Tetragonal Ir4Ru5Ni from first principles

This crystal was modelled from Ir4Rh5Ni (P4/mmm) by replacing Rh by Ru.

How was it computed?
We optimised the atoms and lattice with plane-wave r2SCAN in VASP, keeping the symmetry. For comparison we relaxed it with the machine-learned potential SevenNet-0.

Computing times, on virtual CPUs of a shared Intel Xeon server
Method | k-points | One run
r2SCAN (VASP) | 11×11×2 | 2.4 min on 12 CPUs
SevenNet-0 | n/a | under 1 s on 1 CPU
One run is the wall time to compute the 10-atom cell from scratch, at fixed geometry with those k-points, plus any analysis of its bands, orbitals and charges, which differs between methods.

The properties listed below are for a state with no moment on Ni. The density of states is a broadened average over interpolated bands, and can be 20% or more from the value at the Fermi level itself.

What does the calculation predict?
Formation energy (eV/atom): r2SCAN gives 0.024, SevenNet-0 gives −0.021
Volume per atom (Å³): r2SCAN gives 13.57, SevenNet-0 gives 13.77
Density of states at E_F (states/eV per atom): r2SCAN gives 1.03

It has no band gap in r2SCAN, and the states at the Fermi level are mainly Ru d and Ir d.

What is known of its stability?
At 0 K, SevenNet-0 finds it unstable, with imaginary vibration at the zone centre (down to 70i cm⁻¹). In r2SCAN it is unstable against its elements.

Where are the atoms?
data_Ir4Ru5Ni
_symmetry_space_group_name_H-M 'P4/mmm'
_symmetry_Int_Tables_number 123
_cell_length_a 2.69
_cell_length_b 2.69
_cell_length_c 18.756
_cell_angle_alpha 90
_cell_angle_beta 90
_cell_angle_gamma 90
loop_
_atom_site_label
_atom_site_fract_x
_atom_site_fract_y
_atom_site_fract_z
Ni1 0 0 0
Ru1 0.5 0.5 0.5
Ru2 0.5 0.5 0.0918
Ru3 0.5 0.5 0.2958
Ir1 0 0 0.1927
Ir2 0 0 0.3976